Relaxed structures: SrPdIn

In SrPdIn, every In atom was replaced by Mg, Ga or Cd. Each began in the structure of SrPdIn, and the atoms and the lattice relaxed within its symmetry.

SrPdIn (P-6m2), relaxed in BLYP (VASP):
{"group": "P-6m2", "cell": {"a": 4.757, "c": 4.544}, "sites": [["In", "1f", "2/3", "1/3", 0.5], ["Pd", "1d", "1/3", "2/3", 0.5], ["Sr", "1a", 0, 0, 0]]}

SrPdIn (P-6m2), relaxed in r2SCAN+SOC (our DFT code):
{"group": "P-6m2", "cell": {"a": 4.639, "c": 4.414}, "sites": [["In", "1f", "2/3", "1/3", 0.5], ["Pd", "1d", "1/3", "2/3", 0.5], ["Sr", "1a", 0, 0, 0]]}

SrPdMg (P-6m2), relaxed in PBEsol (our DFT code):
{"group": "P-6m2", "cell": {"a": 4.557, "c": 4.317}, "sites": [["Mg", "1f", "2/3", "1/3", 0.5], ["Pd", "1d", "1/3", "2/3", 0.5], ["Sr", "1a", 0, 0, 0]]}

SrPdMg (P-6m2), relaxed in BLYP (VASP):
{"group": "P-6m2", "cell": {"a": 4.608, "c": 4.654}, "sites": [["Mg", "1f", "2/3", "1/3", 0.5], ["Pd", "1d", "1/3", "2/3", 0.5], ["Sr", "1a", 0, 0, 0]]}

SrPdMg (P-6m2), relaxed in r2SCAN+SOC (our DFT code):
{"group": "P-6m2", "cell": {"a": 4.554, "c": 4.509}, "sites": [["Mg", "1f", "2/3", "1/3", 0.5], ["Pd", "1d", "1/3", "2/3", 0.5], ["Sr", "1a", 0, 0, 0]]}

SrPdGa (P-6m2), relaxed in PBEsol (our DFT code):
{"group": "P-6m2", "cell": {"a": 4.337, "c": 4.362}, "sites": [["Ga", "1f", "2/3", "1/3", 0.5], ["Pd", "1d", "1/3", "2/3", 0.5], ["Sr", "1a", 0, 0, 0]]}

SrPdGa (P-6m2), relaxed in BLYP (VASP):
{"group": "P-6m2", "cell": {"a": 4.465, "c": 4.602}, "sites": [["Ga", "1f", "2/3", "1/3", 0.5], ["Pd", "1d", "1/3", "2/3", 0.5], ["Sr", "1a", 0, 0, 0]]}

SrPdGa (P-6m2), relaxed in r2SCAN+SOC (our DFT code):
{"group": "P-6m2", "cell": {"a": 4.339, "c": 4.531}, "sites": [["Ga", "1f", "2/3", "1/3", 0.5], ["Pd", "1d", "1/3", "2/3", 0.5], ["Sr", "1a", 0, 0, 0]]}

SrPdCd (P-6m2), relaxed in PBEsol (our DFT code):
{"group": "P-6m2", "cell": {"a": 4.649, "c": 4.081}, "sites": [["Cd", "1f", "2/3", "1/3", 0.5], ["Pd", "1d", "1/3", "2/3", 0.5], ["Sr", "1a", 0, 0, 0]]}

SrPdCd (P-6m2), relaxed in BLYP (VASP):
{"group": "P-6m2", "cell": {"a": 4.815, "c": 4.298}, "sites": [["Cd", "1f", "2/3", "1/3", 0.5], ["Pd", "1d", "1/3", "2/3", 0.5], ["Sr", "1a", 0, 0, 0]]}

SrPdCd (P-6m2), relaxed in r2SCAN+SOC (our DFT code):
{"group": "P-6m2", "cell": {"a": 4.678, "c": 4.186}, "sites": [["Cd", "1f", "2/3", "1/3", 0.5], ["Pd", "1d", "1/3", "2/3", 0.5], ["Sr", "1a", 0, 0, 0]]}

SrPdMg (P-6m2), held on the lattice of SrPdIn, relaxed in r2SCAN (our DFT code):
{"group": "P-6m2", "cell": {"a": 4.638, "c": 4.421}, "sites": [["Mg", "1f", "2/3", "1/3", 0.5], ["Pd", "1d", "1/3", "2/3", 0.5], ["Sr", "1a", 0, 0, 0]]}

SrPdMg (P-6m2), held on the lattice of SrPdIn, relaxed in PBEsol (our DFT code):
{"group": "P-6m2", "cell": {"a": 4.615, "c": 4.293}, "sites": [["Mg", "1f", "2/3", "1/3", 0.5], ["Pd", "1d", "1/3", "2/3", 0.5], ["Sr", "1a", 0, 0, 0]]}

SrPdMg (P-6m2), held on the lattice of SrPdIn, relaxed in BLYP (VASP):
{"group": "P-6m2", "cell": {"a": 4.757, "c": 4.545}, "sites": [["Mg", "1f", "2/3", "1/3", 0.5], ["Pd", "1d", "1/3", "2/3", 0.5], ["Sr", "1a", 0, 0, 0]]}

SrPdMg (P-6m2), held on the lattice of SrPdIn, relaxed in r2SCAN+SOC (our DFT code):
{"group": "P-6m2", "cell": {"a": 4.639, "c": 4.414}, "sites": [["Mg", "1f", "2/3", "1/3", 0.5], ["Pd", "1d", "1/3", "2/3", 0.5], ["Sr", "1a", 0, 0, 0]]}
